Relaxed structures: La2Zn2AsSbO2

In La2Zn2AsSbO2, every La atom was replaced by Sc, Y or Lu. Each began in the structure of La2Zn2AsSbO2, and the atoms and the lattice relaxed within its symmetry.

La2Zn2AsSbO2 (P4mm), relaxed in PBEsol:
{"group": "P4mm", "cell": {"a": 4.118, "c": 9.193}, "sites": [["As", "1b", 0.5, 0.5, 0.8158], ["La", "1a", 0, 0, 0.9979], ["La", "1b", 0.5, 0.5, 0.255], ["O", "2c", 0, 0.5, 0.1277], ["Sb", "1a", 0, 0, 0.4612], ["Zn", "2c", 0, 0.5, 0.6492]]}

La2Zn2AsSbO2 (P4mm), relaxed in r2SCAN+rVV10:
{"group": "P4mm", "cell": {"a": 4.142, "c": 9.28}, "sites": [["As", "1b", 0.5, 0.5, 0.8128], ["La", "1a", 0, 0, 0.9989], ["La", "1b", 0.5, 0.5, 0.255], ["O", "2c", 0, 0.5, 0.128], ["Sb", "1a", 0, 0, 0.4636], ["Zn", "2c", 0, 0.5, 0.6488]]}

Sc2Zn2AsSbO2 (P4mm), unstable to distortion according to a learned potential, relaxed in PBEsol:
{"group": "P4mm", "cell": {"a": 3.802, "c": 8.984}, "sites": [["As", "1b", 0.5, 0.5, 0.8359], ["O", "2c", 0, 0.5, 0.1259], ["Sb", "1a", 0, 0, 0.439], ["Sc", "1a", 0, 0, 0.0235], ["Sc", "1b", 0.5, 0.5, 0.2269], ["Zn", "2c", 0, 0.5, 0.6533]]}

Sc2Zn2AsSbO2 (P4mm), unstable to distortion according to a learned potential, relaxed in r2SCAN+rVV10:
{"group": "P4mm", "cell": {"a": 3.83, "c": 8.936}, "sites": [["As", "1b", 0.5, 0.5, 0.8327], ["O", "2c", 0, 0.5, 0.127], ["Sb", "1a", 0, 0, 0.44], ["Sc", "1a", 0, 0, 0.025], ["Sc", "1b", 0.5, 0.5, 0.2302], ["Zn", "2c", 0, 0.5, 0.6509]]}

Y2Zn2AsSbO2 (P4mm), relaxed in PBEsol:
{"group": "P4mm", "cell": {"a": 3.969, "c": 9.044}, "sites": [["As", "1b", 0.5, 0.5, 0.8255], ["O", "2c", 0, 0.5, 0.1275], ["Sb", "1a", 0, 0, 0.4502], ["Y", "1a", 0, 0, 0.0108], ["Y", "1b", 0.5, 0.5, 0.2431], ["Zn", "2c", 0, 0.5, 0.6496]]}

Y2Zn2AsSbO2 (P4mm), relaxed in r2SCAN+rVV10:
{"group": "P4mm", "cell": {"a": 3.988, "c": 9.097}, "sites": [["As", "1b", 0.5, 0.5, 0.823], ["O", "2c", 0, 0.5, 0.1277], ["Sb", "1a", 0, 0, 0.4523], ["Y", "1a", 0, 0, 0.0113], ["Y", "1b", 0.5, 0.5, 0.2431], ["Zn", "2c", 0, 0.5, 0.6493]]}

Lu2Zn2AsSbO2 (P4mm), relaxed in PBEsol:
{"group": "P4mm", "cell": {"a": 3.916, "c": 8.984}, "sites": [["As", "1b", 0.5, 0.5, 0.8291], ["Lu", "1a", 0, 0, 0.0131], ["Lu", "1b", 0.5, 0.5, 0.2409], ["O", "2c", 0, 0.5, 0.1275], ["Sb", "1a", 0, 0, 0.4463], ["Zn", "2c", 0, 0.5, 0.6497]]}

Lu2Zn2AsSbO2 (P4mm), relaxed in r2SCAN+rVV10:
{"group": "P4mm", "cell": {"a": 3.928, "c": 9.023}, "sites": [["As", "1b", 0.5, 0.5, 0.8271], ["Lu", "1a", 0, 0, 0.0139], ["Lu", "1b", 0.5, 0.5, 0.2406], ["O", "2c", 0, 0.5, 0.1276], ["Sb", "1a", 0, 0, 0.4479], ["Zn", "2c", 0, 0.5, 0.6495]]}

Y2Zn2AsSbO2 (P4mm), held on the lattice of La2Zn2AsSbO2, relaxed in r2SCAN:
{"group": "P4mm", "cell": {"a": 4.157, "c": 9.366}, "sites": [["As", "1b", 0.5, 0.5, 0.8165], ["O", "2c", 0, 0.5, 0.128], ["Sb", "1a", 0, 0, 0.4581], ["Y", "1a", 0, 0, 0.0216], ["Y", "1b", 0.5, 0.5, 0.2341], ["Zn", "2c", 0, 0.5, 0.6487]]}

Y2Zn2AsSbO2 (P4mm), held on the lattice of La2Zn2AsSbO2, relaxed in PBEsol:
{"group": "P4mm", "cell": {"a": 4.119, "c": 9.188}, "sites": [["As", "1b", 0.5, 0.5, 0.8208], ["O", "2c", 0, 0.5, 0.1277], ["Sb", "1a", 0, 0, 0.4545], ["Y", "1a", 0, 0, 0.0195], ["Y", "1b", 0.5, 0.5, 0.235], ["Zn", "2c", 0, 0.5, 0.6493]]}

Y2Zn2AsSbO2 (P4mm), held on the lattice of La2Zn2AsSbO2, relaxed in r2SCAN+rVV10:
{"group": "P4mm", "cell": {"a": 4.143, "c": 9.278}, "sites": [["As", "1b", 0.5, 0.5, 0.8182], ["O", "2c", 0, 0.5, 0.1279], ["Sb", "1a", 0, 0, 0.4568], ["Y", "1a", 0, 0, 0.0201], ["Y", "1b", 0.5, 0.5, 0.235], ["Zn", "2c", 0, 0.5, 0.6489]]}
